Orthorhombic BiSc6AlN8 from first principles

This crystal was built from YSc6InN8 (Pmm2; itself made from ScN by substitution) by replacing In by Al, then replacing Y by Bi.

Method
PBE: plane-wave DFT (VASP), gave the structure
MACE-MPA-0: machine-learned potential, relaxed for itself

Computing times, on virtual CPUs of a shared server
Method | k-points | One run
PBE (VASP) | 10×7×3 | 2.8 min on 8 CPUs
MACE-MPA-0 | n/a | under 1 s on 1 CPU
One run is the wall time to compute the 16-atom cell from scratch, at fixed geometry with those k-points, plus any analysis of its bands, orbitals and charges, which differs between methods.

The density of states is a broadened average over interpolated bands, and can be 20% or more from the value at the Fermi level itself.

Structure
The crystal is orthorhombic, Pmm2 (No. 25), with a = 3.192 Å, b = 4.607 Å, c = 12.936 Å. Its sites are N 1b (0, 1/2, 0.9895), 1c (1/2, 0, 0.8800), 1b (0, 1/2, 0.7644), 1c (1/2, 0, 0.6475), 1b (0, 1/2, 0.5037), 1c (1/2, 0, 0.3544), 1b (0, 1/2, 0.2431), 1c (1/2, 0, 0.1172); Sc 1a (0, 0, 0.9962), 1a (0, 0, 0.7629), 1d (1/2, 1/2, 0.6405), 1d (1/2, 1/2, 0.3640), 1a (0, 0, 0.2395), 1d (1/2, 1/2, 0.1159); Bi 1a (0, 0, 0.5018); Al 1d (1/2, 1/2, 0.8791).

Stability
At 0 K, MACE-MPA-0 finds it unstable, with imaginary vibration at the zone centre (down to 224i cm⁻¹).

Properties
Method | Formation energy (eV/atom) | Volume per atom (Å³) | Density of states within 0.4 eV of E_F (states/eV per atom)
PBE | −1.358 | 11.89 | 0.08
MACE-MPA-0 | −1.404 | 11.79 | n/a

It has no band gap in PBE, and the states at the Fermi level are mainly Sc d and N p.